Computed properties of HfSn3Se8 (Cmmm)

HfSn3Se8 was built from HfZr3O8 (Cmmm; itself made from ZrO2 by substitution) by replacing O by Se, then replacing Zr by Sn.

We optimised the atoms and lattice with plane-wave PBEsol in VASP, keeping the symmetry. For comparison we relaxed it with the machine-learned potential MACE-MPA-0.

Computing times, on virtual CPUs of a shared server
Method | k-points | One run
PBEsol (VASP) | 5×5×7 | 2.9 min on 2 CPUs
MACE-MPA-0 | n/a | under 1 s on 1 CPU
One run is the wall time to compute the 12-atom cell from scratch, at fixed geometry with those k-points, plus any analysis of its bands, orbitals and charges, which differs between methods.

The cell's proportions changed by 47% as it relaxed. A machine-learned potential finds that this structure, once disturbed, distorts and gains at least 97 meV per atom. The density of states is a broadened average over interpolated bands, and can be 20% or more from the value at the Fermi level itself.

Formation energy (eV/atom): PBEsol gives −0.353, MACE-MPA-0 gives −0.400
Volume per atom (Å³): PBEsol gives 25.20, MACE-MPA-0 gives 26.80
Bulk modulus (GPa): MACE-MPA-0 gives 40
Density of states within 0.4 eV of E_F (states/eV per atom): PBEsol gives 0.36

It has no band gap in PBEsol, and the states at the Fermi level are mainly Se p.

At 0 K, MACE-MPA-0 finds it unstable, with imaginary vibration at the zone centre (down to 58i cm⁻¹).

The crystal is orthorhombic (Cmmm). Its primitive cell in POSCAR format:
HfSn3Se8
1.0
5.1752 -5.6105 0
5.1752 5.6105 0
0 0 5.2073
Se Sn Hf
8 3 1
Direct
0.1269 0.8731 0
0.3836 0.6165 0
0.6165 0.3836 0
0.8731 0.1269 0
0.1493 0.3934 0.5
0.3934 0.1493 0.5
0.6066 0.8507 0.5
0.8507 0.6066 0.5
0 0.5 0
0.5 0 0
0 0 0.5
0.5 0.5 0.5